Sc2HfP2 (Immm)

This crystal was derived from Sc2ZrN2 (Immm) by replacing Zr by Hf, then replacing N by P.

r2SCAN: meta-GGA DFT (our DFT code), gave the structure
HSE06: hybrid DFT (our DFT code), relaxed for itself
PBEsol: plane-wave DFT (our DFT code), relaxed for itself
MACE-MPA-0: machine-learned potential, relaxed for itself

Computing times, on virtual CPUs of a shared AMD EPYC server
Method | k-points | One run
r2SCAN (our DFT code) | 10×10×10 | 55 s on 1 CPU
r2SCAN (VASP) | 10×10×10 | not given
PBEsol (our DFT code) | 10×10×10 | 38 s on 1 CPU
r2SCAN (our DFT code, second run) | 10×10×10 | 37 s on 1 CPU
OFR2 (VASP) | 10×10×10 | not given
HSE06 (our DFT code) | 8×8×8 | 38 s on 6 CPUs
MACE-MPA-0 | n/a | under 1 s on 1 CPU
One run is the wall time to compute the 5-atom cell from scratch, at fixed geometry with those k-points, plus any analysis of its bands, orbitals and charges, which differs between methods.

The formation energy's elemental references include orthorhombic P. HSE06 tends to make a metal's bands too wide and its moments too large, so a GGA is often nearer to measurement. The density of states is a broadened average over interpolated bands, and can be 20% or more from the value at the Fermi level itself.

The crystal is orthorhombic (Immm). Its primitive cell in extended XYZ format, in Å:
5
Lattice="-3.6551 0 0 0 -5.1833 0 -1.8276 -2.5917 5.4391" pbc="T T T"
P -1.828 -5.183 1.799
P -3.655 -2.592 3.64
Sc -3.655 -5.183 3.595
Sc -1.828 -2.592 1.844
Hf 0 0 0

Formation energy (eV/atom): r2SCAN gives −1.198, HSE06 gives −1.200, PBEsol gives −1.110, MACE-MPA-0 gives −1.054
Volume per atom (Å³): r2SCAN gives 20.61, HSE06 gives 20.45, PBEsol gives 19.92, MACE-MPA-0 gives 20.09
Bulk modulus (GPa): HSE06 gives 90, PBEsol gives 88, MACE-MPA-0 gives 80
Density of states at E_F (states/eV per atom): r2SCAN gives 0.58, HSE06 gives 0.46, PBEsol gives 0.59
Shear modulus (GPa): HSE06 gives 47, PBEsol gives 43, MACE-MPA-0 gives 42
Debye temperature from elasticity (K): HSE06 gives 358, PBEsol gives 342, MACE-MPA-0 gives 337
Highest phonon at Γ (cm⁻¹): r2SCAN gives 386, HSE06 gives 395, PBEsol gives 392, MACE-MPA-0 gives 364

It has no band gap in r2SCAN, and the states at the Fermi level are mainly Sc d and Hf d. It has none in HSE06 either.

At 0 K, r2SCAN finds no imaginary vibration at the zone centre.